Computed properties of Mg2Al3InSe8 (R-3m)

Mg2Al3InSe8 was built from MgSc2Se4 (Fd-3m) by replacing Sc by Al, then replacing 25% of the Al by In in an ordered pattern.

How was it computed?
The geometry is from r2SCAN (our DFT code, 500 eV cutoff) under symmetry constraints. Values from the hybrid HSE06 (VASP) and PBEsol (our DFT code) follow a separate relaxation.

Computing times, on virtual CPUs of a shared AMD EPYC server
Method | k-points | One run
r2SCAN (our DFT code) | 4×4×4 | 51 s on 1 CPU
PBEsol (our DFT code) | 4×4×4 | 32 s on 1 CPU
r2SCAN+D3(BJ) (our DFT code) | 4×4×4 | 43 s on 1 CPU
DD-RSH-CAM (our DFT code) | 2×2×2 | 65 s on 1 CPU
HSE06 (VASP) | 2×2×2 | not given
One run is the wall time to compute the 14-atom cell from scratch, at fixed geometry with those k-points, plus any analysis of its bands, orbitals and charges, which differs between methods. One run of DD-RSH-CAM (our DFT code) leaves out the run for its permittivity. Semilocal runs correct the energies, forces and stresses of HSE06 (VASP) for a coarse k-mesh, and a single run's time leaves them out.

The HSE06 k-mesh is coarse, which can put its gap about 0.05 eV off.

Where are the atoms?
{"space_group": "R-3m (No. 166, hexagonal axes)", "abc_angstrom": [7.664, 7.664, 19.123], "angles": [90, 90, 120], "sites": [["Mg", "6c", 0, 0, 0.1258], ["In", "3b", 0, 0, 0.5], ["Al", "9e", 0, 0.5, 0], ["Se", "6c", 0, 0, 0.2611], ["Se", "18h", 0.1774, 0.3549, 0.0743]]}

Mg has 4 Se at 2.55 to 2.59 Å; Al has 6 Se at 2.57 to 2.61 Å; In has 6 Se at 2.72 Å.

What does the calculation predict?
Band gap (eV): r2SCAN gives 1.57, HSE06 gives 2.02, PBEsol gives 1.09
Formation energy (eV/atom): r2SCAN gives −1.056, HSE06 gives −1.030, PBEsol gives −0.885
Volume per atom (Å³): r2SCAN gives 23.16, HSE06 gives 23.02, PBEsol gives 22.93
Mean static permittivity: r2SCAN gives 11.7
Bulk modulus (GPa): PBEsol gives 64
Harmonic-mean electron mass (m_e): r2SCAN gives 0.298, HSE06 gives 0.297, PBEsol gives 0.267

In r2SCAN the gap is indirect; the valence edge is mainly Se p; the conduction edge is mainly In s and Se p.

What is known of its stability?
At 0 K, r2SCAN finds no imaginary vibration at the zone centre. Its r2SCAN energy of mixing from MgAl2Se4 and MgIn2Se4 in the Fd-3m structure is +10 meV/atom.